Relaxed structures: Hf2SnSiO8

One point defect at a time was put into Hf2SnSiO8: Si vacancy; Hf vacancy (4-fold site); Sn-on-Hf antisite (4-fold site). The perfect cell has 48 atoms. Its lattice was held, and the atoms relaxed.

A neutral Si vacancy in Hf2SnSiO8 (I-4m2), 48-atom cell, spin-polarized, relaxed in PBE:
{"group": "I-42m", "cell": {"a": 9.576, "c": 12.844}, "sites": [["Hf", "4c", 0, 0.5, 0], ["Hf", "4e", 0, 0, 0.2399], ["Hf", "8i", 0.2472, 0.2472, 0.8732], ["O", "8i", 0.0906, 0.0906, 0.9152], ["O", "8i", 0.097, 0.097, 0.3773], ["O", "8i", 0.152, 0.152, 0.7404], ["O", "8i", 0.1547, 0.1547, 0.2252], ["O", "16j", 0.0879, 0.4078, 0.8371], ["O", "16j", 0.1492, 0.343, 0.5134], ["Si", "2a", 0, 0, 0], ["Si", "4d", 0, 0.5, 0.25], ["Sn", "8i", 0.2383, 0.2383, 0.6229]]}

A neutral Hf vacancy (4-fold site) in Hf2SnSiO8 (I-4m2), 48-atom cell, spin-polarized, relaxed in PBE:
{"group": "I-42m", "cell": {"a": 9.576, "c": 12.844}, "sites": [["Hf", "2b", 0, 0, 0.5], ["Hf", "4d", 0, 0.5, 0.25], ["Hf", "8i", 0.2486, 0.2486, 0.6276], ["O", "8i", 0.0907, 0.0907, 0.6522], ["O", "8i", 0.0994, 0.0994, 0.1915], ["O", "8i", 0.145, 0.145, 0.0035], ["O", "8i", 0.1567, 0.1567, 0.4793], ["O", "16j", 0.0891, 0.4083, 0.0872], ["O", "16j", 0.1407, 0.3359, 0.7695], ["Si", "4c", 0, 0.5, 0], ["Si", "4e", 0, 0, 0.2626], ["Sn", "8i", 0.2318, 0.2318, 0.8818]]}

A neutral Sn-on-Hf antisite (4-fold site) in Hf2SnSiO8 (I-4m2), 48-atom cell, relaxed in PBE:
{"group": "I-42m", "cell": {"a": 9.576, "c": 12.844}, "sites": [["Hf", "2b", 0, 0, 0.5], ["Hf", "4d", 0, 0.5, 0.25], ["Hf", "8i", 0.2494, 0.2494, 0.6266], ["O", "8i", 0.0901, 0.0901, 0.6587], ["O", "8i", 0.0928, 0.0928, 0.1705], ["O", "8i", 0.1502, 0.1502, 0.9883], ["O", "8i", 0.1547, 0.1547, 0.4839], ["O", "16j", 0.0903, 0.4093, 0.0872], ["O", "16j", 0.1475, 0.3424, 0.7661], ["Si", "4c", 0, 0.5, 0], ["Si", "4e", 0, 0, 0.2538], ["Sn", "2a", 0, 0, 0], ["Sn", "8i", 0.2462, 0.2462, 0.8758]]}
